Relaxed structures: Sn2PbSi

Films of Sn2PbSi with (010) faces were cut to different thicknesses. Each has the bulk's composition, and bare surfaces. Indices refer to the conventional cell of the ordered crystal (P21/m). On the hexagonal axes of the simpler crystal in which Si and Pb aren't told apart, (010) is of the type {11-20}. The in-plane lattice was held at the bulk's, and all atoms relaxed.

The (010) surface of Sn2PbSi (P21/m), 4.4 Å film, relaxed in r2SCAN:
8
Lattice="7.8727 0.0057 0 -2.6736 7.3942 0 0 0 15.2241" pbc="T T F"
Sn -0.193 0.81 6.249
Pb 4.142 5.08 6.452
Si -0.482 7.394 7.087
Sn 3.941 2.003 7.624
Sn 1.258 5.397 7.6
Si 5.681 0.006 8.137
Pb 1.057 2.32 8.772
Sn 5.392 6.59 8.975

The (010) surface of Sn2PbSi (P21/m), 4.4 Å film, relaxed in PBEsol:
8
Lattice="7.8486 -0.0004 0 -2.6712 7.3686 0 0 0 15.2241" pbc="T T F"
Sn -0.209 0.789 6.244
Pb 4.125 5.066 6.487
Si -0.486 7.353 7.084
Sn 3.928 2.007 7.591
Sn 1.25 5.361 7.633
Si 5.664 0.015 8.14
Pb 1.053 2.302 8.737
Sn 5.387 6.579 8.98

The (010) surface of Sn2PbSi (P21/m), 6.7 Å film, relaxed in r2SCAN:
12
Lattice="7.8727 0.0057 0 -2.6736 7.3942 0 0 0 17.4482" pbc="T T F"
Sn 0.351 5.11 6.188
Si 5.666 1.778 6.255
Sn 0.275 2.203 7.05
Pb 2.774 6.595 7.105
Pb 2.267 0.347 8.724
Sn 5.379 2.655 8.724
Si -0.128 4.524 8.724
Sn 5.215 5.675 8.724
Pb 2.774 6.595 10.344
Sn 0.275 2.203 10.398
Si 5.666 1.778 11.193
Sn 0.351 5.11 11.26

The (010) surface of Sn2PbSi (P21/m), 6.7 Å film, relaxed in PBEsol:
12
Lattice="7.8486 -0.0004 0 -2.6712 7.3686 0 0 0 17.4482" pbc="T T F"
Si 5.679 1.811 6.24
Sn 0.238 5.148 6.221
Sn 0.319 2.159 7.113
Pb 2.725 6.612 7.096
Pb 2.453 0.189 8.724
Sn 5.339 2.607 8.724
Si -0.159 4.444 8.724
Sn 5.18 5.683 8.724
Sn 0.319 2.159 10.335
Pb 2.725 6.612 10.353
Si 5.679 1.811 11.208
Sn 0.238 5.148 11.228

The (010) surface of Sn2PbSi (P21/m), 8.9 Å film, relaxed in r2SCAN:
16
Lattice="7.8727 0.0057 0 -2.6736 7.3942 0 0 0 19.6722" pbc="T T F"
Si 6.082 1.677 6.42
Sn 0.6 5.563 6.39
Pb 3.268 6.541 7.332
Sn 0.364 2.84 7.376
Sn 4.437 1.876 8.453
Pb 1.804 0.567 8.792
Si -0.396 5.137 8.837
Sn 4.925 4.662 9.164
Sn 0.274 2.738 10.509
Si 5.595 2.263 10.835
Pb 3.395 6.833 10.881
Sn 0.762 5.524 11.219
Pb 1.931 0.859 12.34
Sn 4.835 4.56 12.296
Sn 4.599 1.837 13.283
Si -0.883 5.723 13.252

The (010) surface of Sn2PbSi (P21/m), 8.9 Å film, relaxed in PBEsol:
16
Lattice="7.8486 -0.0004 0 -2.6712 7.3686 0 0 0 19.6722" pbc="T T F"
Si 6.044 1.717 6.448
Sn 0.703 5.712 6.49
Sn 0.339 2.95 7.369
Pb 3.401 6.575 7.458
Sn 4.28 1.73 8.407
Pb 1.543 0.514 8.79
Si -0.277 5.184 8.91
Sn 5.024 4.532 9.146
Sn 0.154 2.836 10.527
Si 5.454 2.184 10.763
Pb 3.635 6.854 10.882
Sn 0.897 5.638 11.266
Pb 1.776 0.793 12.214
Sn 4.838 4.418 12.303
Sn 4.474 1.656 13.183
Si -0.867 5.652 13.225
